Relaxed structures: ScSb

One point defect at a time was put into ScSb: Sc vacancy; Sb vacancy; Sc-on-Sb antisite. The perfect cell has 32 atoms. Its lattice was held, and the atoms relaxed.

A neutral Sc vacancy in ScSb (Fm-3m), 32-atom cell, relaxed in PBE (VASP):
{"group": "Im-3m", "cell": {"a": 11.782}, "sites": [["Sb", "8c", 0.25, 0.25, 0.25], ["Sb", "12d", 0, 0.25, 0.5], ["Sb", "12e", 0, 0, 0.2464], ["Sc", "6b", 0, 0, 0.5], ["Sc", "24h", 0, 0.2483, 0.2483]]}

A neutral Sb vacancy in ScSb (Fm-3m), 32-atom cell, relaxed in PBE (VASP):
{"group": "Im-3m", "cell": {"a": 11.782}, "sites": [["Sb", "6b", 0, 0, 0.5], ["Sb", "24h", 0, 0.2487, 0.2487], ["Sc", "8c", 0.25, 0.25, 0.25], ["Sc", "12d", 0, 0.25, 0.5], ["Sc", "12e", 0, 0, 0.2539]]}

A neutral Sc-on-Sb antisite in ScSb (Fm-3m), 32-atom cell, relaxed in PBE (VASP):
{"group": "I4mm", "cell": {"a": 11.782, "c": 11.782}, "sites": [["Sb", "2a", 0, 0, 0.5596], ["Sb", "4b", 0, 0.5, 0.4905], ["Sb", "8c", 0.2483, 0.2483, 0.994], ["Sb", "8d", 0, 0.2363, 0.237], ["Sb", "8d", 0, 0.2493, 0.7404], ["Sc", "2a", 0, 0, 0.0936], ["Sc", "2a", 0, 0, 0.3313], ["Sc", "2a", 0, 0, 0.8068], ["Sc", "4b", 0, 0.5, 0.2405], ["Sc", "8c", 0.2496, 0.2496, 0.2446], ["Sc", "8d", 0, 0.2512, 0.4927], ["Sc", "8d", 0, 0.2593, 0.9835]]}
